Relaxed structures: Ni2AgSn

In Ni2AgSn, one Ni atom in 16 was replaced by Li or Cu. All runs used one cell of 32 atoms, in which the atoms and the lattice relaxed.

Li substituting for Ni in Ni2AgSn (Fm-3m), 1 in 16, relaxed in PBE (VASP):
{"group": "F-43m", "cell": {"a": 12.406}, "sites": [["Ag", "16e", 0.1234, 0.1234, 0.1234], ["Ag", "16e", 0.1249, 0.1249, 0.6249], ["Li", "4a", 0, 0, 0], ["Ni", "4b", 0, 0, 0.5], ["Ni", "4c", 0.25, 0.25, 0.25], ["Ni", "4d", 0.25, 0.25, 0.75], ["Ni", "24f", 0, 0, 0.2492], ["Ni", "24g", 0.0036, 0.25, 0.25], ["Sn", "16e", 0.1245, 0.1245, 0.3755], ["Sn", "16e", 0.1284, 0.1284, 0.8716]]}

Cu substituting for Ni in Ni2AgSn (Fm-3m), 1 in 16, relaxed in PBE (VASP):
{"group": "F-43m", "cell": {"a": 12.404}, "sites": [["Ag", "16e", 0.1245, 0.1245, 0.1245], ["Ag", "16e", 0.1248, 0.1248, 0.6248], ["Cu", "4a", 0, 0, 0], ["Ni", "4b", 0, 0, 0.5], ["Ni", "4c", 0.25, 0.25, 0.25], ["Ni", "4d", 0.25, 0.25, 0.75], ["Ni", "24f", 0, 0, 0.2498], ["Ni", "24g", 0.0014, 0.25, 0.25], ["Sn", "16e", 0.1249, 0.1249, 0.3751], ["Sn", "16e", 0.1273, 0.1273, 0.8727]]}
